CdMnCl4 (P2/m)

The starting structure is that of CdCl2 (R-3m), with 1/2 of the Cd replaced by Mn in one ordered arrangement.

VASP relaxed the cell in rev-vdW-DF2, with PBE PAW potentials (Cl, Mn_pv, Cd), a 500 eV cutoff, Gaussian smearing of 0.02 eV. That geometry also served for the hybrid HSE06 (VASP) and all-electron PBE+U (FLEUR; U = 4.5 eV on Mn 3d (fully localised limit, J = 0)).

Computing times, on virtual CPUs of a shared server
Method | k-points | One run
rev-vdW-DF2 (VASP) | 5×7×4 | not given
PBE+U (FLEUR) | 5×7×4 | 7.1 min on 2 CPUs
r2SCAN+rVV10 (VASP) | 5×7×4 | not given
HSE06 (VASP) | 3×4×3 | not given
One run is the wall time to compute the 6-atom cell from scratch, at fixed geometry with those k-points, plus any analysis of its bands, orbitals and charges, which differs between methods.

The HSE06 k-mesh misses a band edge, which was reached by a step of 0.10 eV along the rev-vdW-DF2 bands. The formation energy's elemental references include antiferromagnetic fcc Mn. Bulk CdMnCl4 was computed with parallel spins. At its relaxed geometry under rev-vdW-DF2, one antiparallel start ends within 15 meV per magnetic atom, so the true order is left open.

Property | Method and value
Band gap (eV) | rev-vdW-DF2 gives 1.78, HSE06 gives 4.26, PBE+U gives 3.18
Formation energy (eV/atom) | rev-vdW-DF2 gives −1.190
Spin moment per atom (μB) | rev-vdW-DF2 gives 0.83, HSE06 gives 0.83, PBE+U gives 0.83
Volume per atom (Å³) | rev-vdW-DF2 gives 23.77
Harmonic-mean electron mass (m_e) | PBE+U gives 0.422

In rev-vdW-DF2 the valence edge is mainly Mn d and Cl p; the conduction edge is mainly Mn d.

The crystal is monoclinic (P2/m). Its primitive cell in POSCAR format:
CdMnCl4
1.0
6.1999 0 -0.0506
0 3.754 0
-2.2328 0 6.1466
Cl Mn Cd
4 1 1
Direct
0.2458 0 0.7614
0.7542 0 0.2386
0.2416 0.5 0.2345
0.7584 0.5 0.7655
0 0 0
0 0.5 0.5